Relaxed structures: MnNiF4

In MnNiF4, every Ni atom was replaced by Cr, Fe or Pd. Each began in the structure of MnNiF4, and the atoms and the lattice relaxed within its symmetry.

MnPdF4 (Cmmm), held on the lattice of MnNiF4, spin-polarized, relaxed in PBEsol (VASP):
{"group": "Cmmm", "cell": {"a": 6.673, "b": 6.723, "c": 3.146}, "sites": [["F", "4g", 0.2189, 0.5, 0], ["F", "4j", 0, 0.1875, 0.5], ["Mn", "2a", 0, 0, 0], ["Pd", "2c", 0, 0.5, 0.5]]}
